Computed properties of Cd2ScBiO6 (R3)

This crystal was built from Mg2GaBiO6 (R3) by replacing Mg by Cd, then replacing Ga by Sc.

We optimised the atoms and lattice with plane-wave HSE06 in VASP, keeping the symmetry. For comparison we relaxed it with r2SCAN (VASP) and the machine-learned potential SevenNet-0.

Computing times, on virtual CPUs of a shared Intel Xeon server
Method | k-points | One run
HSE06 (VASP) | 3×3×3 | 7.8 min on 6 CPUs
r2SCAN (VASP) | 5×5×5 | 3.6 min on 1 CPU
r2SCAN0 (VASP) | 3×3×3 | 5.2 min on 6 CPUs
G0W0@r2SCAN (VASP) | 3×3×3 | 16 min on 16 CPUs
QSGW (VASP) | 2×2×2 | 34 min on 8 CPUs
SevenNet-0 | n/a | under 1 s on 1 CPU
One run is the wall time to compute the 10-atom cell from scratch, at fixed geometry with those k-points, plus any analysis of its bands, orbitals and charges, which differs between methods. Semilocal runs correct the energies, forces and stresses of HSE06 (VASP) for a coarse k-mesh, and a single run's time leaves them out.

Spin-orbit coupling is left out of the properties listed below, though the crystal holds Bi. The HSE06 k-mesh is coarse, which can put its gap about 0.05 eV off.

data_Cd2ScBiO6
_symmetry_space_group_name_H-M 'R3'
_symmetry_Int_Tables_number 146
_cell_length_a 5.579
_cell_length_b 5.579
_cell_length_c 14.424
_cell_angle_alpha 90
_cell_angle_beta 90
_cell_angle_gamma 120
loop_
_atom_site_label
_atom_site_fract_x
_atom_site_fract_y
_atom_site_fract_z
O1 0.2707 0.3158 0.0965
O2 0.012 0.394 0.2641
Cd1 0 0 0.2278
Cd2 0 0 0.7258
Sc1 0 0 0.5013
Bi1 0 0 0.0043

Property | HSE06 | r2SCAN | SevenNet-0
Band gap (eV) | 2.71 | 1.58 | n/a
Formation energy (eV/atom) | −1.670 | −1.835 | −1.629
Volume per atom (Å³) | 12.96 | 13.07 | 13.51
Bulk modulus (GPa) | n/a | n/a | 132
Harmonic-mean electron mass (m_e) | n/a | 0.283 | n/a

In HSE06 the gap is direct; the valence edge is mainly O p. QSGW tends to overestimate gaps. The self-consistent QSGW in the program VASP gives a band gap of 3.54 eV. r2SCAN0 typically makes a semiconductor's gap 0.7 eV too wide. The hybrid r2SCAN0 in the program VASP disagrees on the band gap, giving 3.75 eV.

At 0 K, SevenNet-0 finds no imaginary vibration in a supercell of 80 atoms.